Relaxed structures: AuCuAl

One point defect at a time was put into AuCuAl: Al vacancy; Cu vacancy. The perfect cell has 36 atoms. Its lattice was held, and the atoms relaxed.

AuCuAl (Ama2), relaxed in r2SCAN+D4:
{"group": "Ama2", "cell": {"a": 4.476, "b": 4.625, "c": 8.229}, "sites": [["Al", "4b", 0.25, 0.2926, 0.8483], ["Au", "4b", 0.25, 0.2856, 0.1768], ["Cu", "4b", 0.25, 0.298, 0.5006]]}

A neutral Al vacancy in AuCuAl (Ama2), 36-atom cell, relaxed in r2SCAN:
35
Lattice="0 0 -8.2422 -8.9918 0 0 4.4959 6.9728 4.1211" pbc="T T T"
Au -7.841 1.353 -6.775
Au -3.399 1.353 -6.775
Al -1.124 0.935 -5.37
Al -3.388 3.677 -5.383
Al 1.14 3.677 -5.383
Cu -7.847 1.419 -4.117
Cu -3.393 1.419 -4.117
Cu -5.62 3.17 -4.137
Cu -1.124 3.23 -4.113
Cu -3.355 6.066 -4.109
Cu 1.107 6.066 -4.109
Au -5.62 0.946 -2.653
Au -1.124 0.979 -2.654
Au -3.391 3.674 -2.673
Au 1.143 3.674 -2.673
Au 3.372 5.625 -2.665
Au -1.124 5.639 -2.642
Al -7.857 1.388 -1.251
Al -3.383 1.388 -1.251
Al -5.62 3.254 -1.254
Al -1.124 3.284 -1.259
Al -3.322 6.094 -1.261
Al 1.074 6.094 -1.261
Cu -5.62 0.893 0.04
Cu -1.124 0.909 0.011
Cu -3.391 3.741 0.002
Cu 1.143 3.741 0.002
Cu -1.124 5.569 0.011
Cu 3.372 5.557 -0.004
Au -1.124 3.295 1.449
Au -3.36 6.002 1.448
Au 1.112 6.002 1.448
Au -5.62 3.273 1.469
Al -1.124 5.565 2.874
Al 3.372 5.587 2.866

A neutral Al vacancy in AuCuAl (Ama2), 36-atom cell, relaxed in PBEsol:
35
Lattice="0 0 -8.1991 -8.9682 0 0 4.4841 6.9492 4.0996" pbc="T T T"
Au -7.819 1.356 -6.745
Au -3.392 1.356 -6.745
Al -3.38 3.66 -5.356
Al 1.138 3.66 -5.356
Al -1.121 0.936 -5.346
Cu -7.821 1.418 -4.092
Cu -3.39 1.418 -4.092
Cu -5.605 3.146 -4.113
Cu -1.121 3.217 -4.087
Cu -3.351 6.048 -4.082
Cu 1.109 6.048 -4.082
Au -3.382 3.671 -2.66
Au 1.14 3.671 -2.66
Au -5.605 0.933 -2.644
Au -1.121 0.971 -2.644
Au -1.121 5.612 -2.639
Au 3.363 5.598 -2.649
Al -5.605 3.245 -1.251
Al -1.121 3.278 -1.254
Al -3.301 6.081 -1.254
Al 1.059 6.081 -1.254
Al -7.838 1.38 -1.248
Al -3.373 1.38 -1.248
Cu -5.605 0.888 0.042
Cu -1.121 0.902 0.016
Cu -3.382 3.735 0.006
Cu 1.14 3.735 0.006
Cu -1.121 5.546 0.016
Cu 3.363 5.532 0.003
Au -1.121 3.277 1.439
Au -3.355 5.986 1.442
Au 1.113 5.986 1.442
Au -5.605 3.248 1.459
Al -1.121 5.55 2.857
Al 3.363 5.565 2.851

A neutral Al vacancy in AuCuAl (Ama2), 36-atom cell, relaxed in r2SCAN+D4:
35
Lattice="0 0 -8.2287 -8.9518 0 0 4.4759 6.9382 4.1143" pbc="T T T"
Au -7.802 1.344 -6.762
Au -3.388 1.344 -6.762
Al -1.119 0.932 -5.36
Al -3.372 3.659 -5.372
Al 1.134 3.659 -5.372
Cu -7.808 1.411 -4.113
Cu -3.382 1.411 -4.113
Cu -5.595 3.149 -4.133
Cu -1.119 3.217 -4.107
Cu -3.341 6.035 -4.105
Cu 1.104 6.035 -4.105
Au -5.595 0.941 -2.653
Au -1.119 0.975 -2.65
Au -3.374 3.657 -2.669
Au 1.136 3.657 -2.669
Au 3.357 5.594 -2.661
Au -1.119 5.621 -2.636
Al -5.595 3.237 -1.251
Al -1.119 3.271 -1.255
Al -3.309 6.061 -1.256
Al 1.071 6.061 -1.256
Al -7.822 1.381 -1.248
Al -3.367 1.381 -1.248
Cu -5.595 0.892 0.034
Cu -1.119 0.905 0.011
Cu -3.376 3.721 0.001
Cu 1.138 3.721 0.001
Cu -1.119 5.547 0.009
Cu 3.357 5.527 -0.004
Au -1.119 3.278 1.446
Au -3.347 5.972 1.446
Au 1.109 5.972 1.446
Au -5.595 3.253 1.468
Al -1.119 5.54 2.871
Al 3.357 5.558 2.864

A neutral Cu vacancy in AuCuAl (Ama2), 36-atom cell, relaxed in r2SCAN:
35
Lattice="0 0 -8.2422 -8.9918 0 0 4.4959 6.9728 4.1211" pbc="T T T"
Au -7.895 1.334 -6.792
Au -3.345 1.334 -6.792
Al -5.62 0.939 -5.36
Al -1.124 0.955 -5.379
Al -3.359 3.694 -5.385
Al 1.111 3.694 -5.385
Cu -7.86 1.381 -4.118
Cu -3.38 1.381 -4.118
Cu -5.62 3.276 -4.089
Cu -1.124 3.252 -4.142
Cu -3.381 6.037 -4.121
Cu 1.133 6.037 -4.121
Au -5.62 0.951 -2.692
Au -1.124 1.016 -2.659
Au -3.338 3.664 -2.664
Au 1.09 3.664 -2.664
Au 3.372 5.644 -2.645
Au -1.124 5.666 -2.601
Al -7.86 1.347 -1.276
Al -3.38 1.347 -1.276
Al -5.62 3.275 -1.28
Al -1.124 3.356 -1.209
Al -3.339 5.994 -1.22
Al 1.091 5.994 -1.22
Cu -5.62 0.949 0.003
Cu -1.124 0.928 -0.002
Cu -3.419 3.687 0.011
Cu 1.171 3.687 0.011
Cu 3.372 5.56 0.034
Au -1.124 3.433 1.405
Au -3.321 5.963 1.425
Au 1.073 5.963 1.425
Au -5.62 3.271 1.489
Al 3.372 5.612 2.842
Al -1.124 5.632 2.902

A neutral Cu vacancy in AuCuAl (Ama2), 36-atom cell, relaxed in PBEsol:
35
Lattice="0 0 -8.1991 -8.9682 0 0 4.4841 6.9492 4.0996" pbc="T T T"
Au -7.87 1.332 -6.758
Au -3.34 1.332 -6.758
Al -1.121 0.96 -5.354
Al -3.353 3.674 -5.357
Al 1.111 3.674 -5.357
Al -5.605 0.936 -5.334
Cu -7.84 1.375 -4.092
Cu -3.37 1.375 -4.092
Cu -1.121 3.242 -4.113
Cu -5.605 3.26 -4.064
Cu -3.374 6.016 -4.096
Cu 1.132 6.016 -4.096
Au -5.605 0.943 -2.679
Au -3.333 3.653 -2.653
Au 1.091 3.653 -2.653
Au -1.121 1.011 -2.647
Au -1.121 5.641 -2.606
Au 3.363 5.626 -2.632
Al -7.841 1.339 -1.271
Al -3.369 1.339 -1.271
Al -5.605 3.271 -1.274
Al -1.121 3.358 -1.202
Al -3.326 5.967 -1.215
Al 1.084 5.967 -1.215
Cu -5.605 0.947 0.005
Cu -1.121 0.932 0.004
Cu -3.409 3.675 0.014
Cu 1.167 3.675 0.014
Cu 3.363 5.545 0.039
Au -1.121 3.413 1.404
Au -3.312 5.943 1.417
Au 1.07 5.943 1.417
Au -5.605 3.26 1.478
Al 3.363 5.601 2.827
Al -1.121 5.617 2.879

A neutral Cu vacancy in AuCuAl (Ama2), 36-atom cell, relaxed in r2SCAN+D4:
35
Lattice="0 0 -8.2287 -8.9518 0 0 4.4759 6.9382 4.1143" pbc="T T T"
Au -7.86 1.327 -6.78
Au -3.33 1.327 -6.78
Al -1.119 0.952 -5.369
Al -3.344 3.675 -5.374
Al 1.106 3.675 -5.374
Al -5.595 0.933 -5.347
Cu -7.826 1.375 -4.112
Cu -3.363 1.375 -4.112
Cu -1.119 3.235 -4.137
Cu -5.595 3.26 -4.083
Cu -3.368 6.007 -4.116
Cu 1.13 6.007 -4.116
Au -5.595 0.944 -2.689
Au -1.119 1.01 -2.654
Au -3.323 3.647 -2.66
Au 1.085 3.647 -2.66
Au -1.119 5.638 -2.596
Au 3.357 5.617 -2.64
Al -7.825 1.34 -1.273
Al -3.365 1.34 -1.273
Al -5.595 3.258 -1.278
Al -1.119 3.342 -1.205
Al -3.323 5.964 -1.215
Al 1.085 5.964 -1.215
Cu -5.595 0.944 0.002
Cu -1.119 0.926 -0.003
Cu -3.405 3.667 0.008
Cu 1.167 3.667 0.008
Cu 3.357 5.533 0.033
Au -1.119 3.423 1.401
Au -3.302 5.931 1.42
Au 1.064 5.931 1.42
Au -5.595 3.253 1.487
Al 3.357 5.586 2.836
Al -1.119 5.605 2.902
